BaSrCu4 (Immm)

The starting structure is a calculated one from the Alexandria database (agm005844885).

How was it computed?
r2SCAN: meta-GGA DFT, gave the structure
HSE06: hybrid DFT, relaxed for itself
PBEsol: plane-wave DFT, relaxed for itself
PET-OMat-S: machine-learned potential, relaxed for itself

Computing times, on virtual CPUs of a shared Intel Xeon server
Method | k-points | One run
r2SCAN | 10×10×10 | 3.8 min on 1 CPU
PBEsol | 10×10×10 | 2.7 min on 1 CPU
r2SCAN+rVV10 | 10×10×10 | 2.4 min on 1 CPU
HSE06 | 8×8×8 | 86 s on 12 CPUs
HISS | 8×8×8 | 71 s on 12 CPUs
PET-OMat-S | n/a | under 1 s on 1 CPU
One run is the wall time to compute the 6-atom cell from scratch, at fixed geometry with those k-points, plus any analysis of its bands, orbitals and charges, which differs between methods.

HSE06 tends to make a metal's bands too wide and its moments too large, so a GGA is often nearer to measurement. The density of states is a broadened average over interpolated bands, and can be 20% or more from the value at the Fermi level itself.

Where are the atoms?
Orthorhombic, Immm (No. 71), with a = 4.292 Å, b = 7.441 Å, c = 8.736 Å
Cu 8l (0, 0.333, 0.246)
Sr 2c (0, 0, 1/2)
Ba 2a (0, 0, 0)

What does the calculation predict?
Property | r2SCAN | HSE06 | PBEsol | PET-OMat-S
Formation energy (eV/atom) | −0.009 | −0.044 | 0.016 | −0.046
Volume per atom (Å³) | 23.25 | 24.37 | 22.32 | 23.47
Bulk modulus (GPa) | n/a | n/a | 49 | 42
Density of states at E_F (states/eV per atom) | 0.39 | 0.33 | 0.41 | n/a
Shear modulus (GPa) | n/a | n/a | 23 | 20
Debye temperature from elasticity (K) | n/a | n/a | 234 | 221
Highest phonon at Γ (cm⁻¹) | 171 | 153 | 183 | 170

It has no band gap in r2SCAN. It has none in HSE06 or HISS either.

What is known of its stability?
At 0 K, r2SCAN finds no imaginary vibration at the zone centre.